ZrTi3Pt4Pd8 (I4/mmm)

This crystal was modelled from ZrPtPd2 (P4/mmm) by replacing 75% of the Zr by Ti in an ordered pattern.

How was it computed?
r2SCAN: meta-GGA DFT (our DFT code), gave the structure
HSE06: hybrid DFT (our DFT code), relaxed for itself
PBEsol: plane-wave DFT (our DFT code), relaxed for itself
PET-OMAD-S: machine-learned potential, relaxed for itself

Computing times, on virtual CPUs of a shared AMD EPYC server
Method | k-points | One run
r2SCAN (our DFT code) | 5×5×5 | 94 s on 1 CPU
PBEsol (our DFT code) | 5×5×5 | 49 s on 1 CPU
MS-B86bl (VASP) | 5×5×5 | not given
r2SCAN+SOC (our DFT code) | 5×5×5 | 1.9 min on 4 CPUs
HSE06 (our DFT code) | 5×5×5 | 1.8 min on 8 CPUs
HISS (our DFT code) | 5×5×5 | 2.1 min on 8 CPUs
PET-OMAD-S | n/a | 1 s on 1 CPU
One run is the wall time to compute the 16-atom cell from scratch, at fixed geometry with those k-points, plus any analysis of its bands, orbitals and charges, which differs between methods.

HSE06 tends to make a metal's bands too wide and its moments too large, so a GGA is often nearer to measurement. The density of states is a broadened average over interpolated bands, and can be 20% or more from the value at the Fermi level itself. A review of the runs doubts the density of states, as the average over energy may be far from the value at the Fermi level itself, and can even change the other way.

What does the calculation predict?
Property | r2SCAN | HSE06 | PBEsol | PET-OMAD-S
Formation energy (eV/atom) | −0.811 | −0.918 | −0.803 | −0.802
Volume per atom (Å³) | 15.16 | 15.05 | 14.87 | 14.86
Bulk modulus (GPa) | n/a | n/a | 224 | 201
Density of states within 0.4 eV of E_F (states/eV per atom) | 0.57 | 0.34 | 0.61 | n/a
Shear modulus (GPa) | n/a | n/a | 108 | 98
Debye temperature from elasticity (K) | n/a | n/a | 389 | 370

It has no band gap in r2SCAN, and the states at the Fermi level are mainly Ti d. It has none in HSE06 or HISS either. The force field EAM disagrees on the shear modulus, giving 35 GPa.

What is known of its stability?
At 0 K, PBEsol finds no imaginary vibration at the zone centre. Its r2SCAN energy of mixing from ZrPtPd2 and TiPtPd2 in the P4/mmm structure is +4 meV/atom.

Where are the atoms?
Tetragonal, I4/mmm (No. 139), with a = 7.802 Å, c = 7.968 Å
Ti 4c (0, 1/2, 0), 2a (0, 0, 0)
Zr 2b (0, 0, 1/2)
Pd 16n (0, 0.252, 0.249)
Pt 8h (0.246, 0.246, 0)